Relaxed structures: BiCoO2S

In BiCoO2S, every Co atom was replaced by Mn, Fe, Ni or Rh. Each began in the structure of BiCoO2S, and the atoms and the lattice relaxed within its symmetry.

BiMnO2S (P4mm), held on the lattice of BiCoO2S, spin-polarized, relaxed in PBE:
{"group": "P4mm", "cell": {"a": 3.788, "c": 5.264}, "sites": [["Bi", "1a", 0, 0, 0.99], ["Mn", "1b", 0.5, 0.5, 0.6312], ["O", "2c", 0, 0.5, 0.7081], ["S", "1b", 0.5, 0.5, 0.1911]]}
